Crystal record: Ca2Ni3CuSiGe (P3m1)

Ca2Ni3CuSiGe was derived from Ca2Ni3CuSi2 (P3m1) by making a 1 + 1 superlattice of Si and Ge (0001) planes.

Method
The geometry is from r2SCAN (our DFT code, 500 eV cutoff) under symmetry constraints. Values from the hybrid HSE06 (our DFT code), PBEsol (our DFT code) and the machine-learned potential SevenNet-0 follow a separate relaxation.

Computing times, on virtual CPUs of a shared AMD EPYC server
Method | k-points | One run
r2SCAN (our DFT code) | 11×11×4 | 2 min on 1 CPU
r2SCAN (VASP) | 11×11×4 | not given
PBEsol (our DFT code) | 11×11×4 | 76 s on 1 CPU
v2-sregTM (VASP) | 11×11×4 | not given
r2SCAN (our DFT code, second run) | 11×11×4 | 92 s on 8 CPUs
HSE06 (our DFT code) | 10×10×4 | 1.9 min on 8 CPUs
SevenNet-0 | n/a | under 1 s on 1 CPU
One run is the wall time to compute the 8-atom cell from scratch, at fixed geometry with those k-points, plus any analysis of its bands, orbitals and charges, which differs between methods.

The properties listed below are for a state with no moment on Ni. HSE06 tends to make a metal's bands too wide and its moments too large, so a GGA is often nearer to measurement. The density of states is a broadened average over interpolated bands, and can be 20% or more from the value at the Fermi level itself. The k-mesh alone can make changes of about 3% in the density of states, so its trend here is hardly resolved.

Structure
The crystal is trigonal (P3m1). Its primitive cell in extended XYZ format, in Å:
8
Lattice="4.0292 0 0 -2.0146 3.4893 0 0 0 9.8651" pbc="T T T"
Ge 2.015 1.163 2.407
Si 2.015 1.163 7.217
Ca 0 0 9.856
Ca 0 2.326 4.873
Ni 0 0 2.788
Ni 0 0 7.016
Ni 0 2.326 2.017
Cu 0 2.326 7.778

Properties
Property | r2SCAN | HSE06 | PBEsol | SevenNet-0
Formation energy (eV/atom) | −0.450 | −0.445 | −0.463 | −0.454
Volume per atom (Å³) | 17.34 | 17.43 | 17.02 | 17.72
Bulk modulus (GPa) | n/a | n/a | 81 | 65
Density of states within 0.4 eV of E_F (states/eV per atom) | 0.48 | 0.38 | 0.51 | n/a
Shear modulus (GPa) | n/a | n/a | 44 | 31
Debye temperature from elasticity (K) | n/a | n/a | 377 | 318

It has no band gap in r2SCAN. It has none in HSE06 either.

Stability
At 0 K, PBEsol finds no imaginary vibration at the zone centre.